Relaxed structures: HfO2

In HfO2, every Hf atom was replaced by Ti, Zr or Sn. Each began in the structure of HfO2, and the atoms and the lattice relaxed within its symmetry.

HfO2 (Fm-3m), unstable to distortion according to a learned potential, relaxed in LDA (GPAW):
{"group": "Fm-3m", "cell": {"a": 4.997}, "sites": [["Hf", "4a", 0, 0, 0], ["O", "8c", 0.25, 0.25, 0.25]]}

TiO2 (Fm-3m), unstable to distortion according to a learned potential, relaxed in r2SCAN (our DFT code):
{"group": "Fm-3m", "cell": {"a": 4.794}, "sites": [["O", "8c", 0.25, 0.25, 0.25], ["Ti", "4a", 0, 0, 0]]}

TiO2 (Fm-3m), held on the lattice of HfO2, relaxed in r2SCAN (our DFT code):
{"group": "Fm-3m", "cell": {"a": 5.058}, "sites": [["O", "8c", 0.25, 0.25, 0.25], ["Ti", "4a", 0, 0, 0]]}

TiO2 (Fm-3m), held on the lattice of HfO2, relaxed in LDA (GPAW):
{"group": "Fm-3m", "cell": {"a": 4.997}, "sites": [["O", "8c", 0.25, 0.25, 0.25], ["Ti", "4a", 0, 0, 0]]}
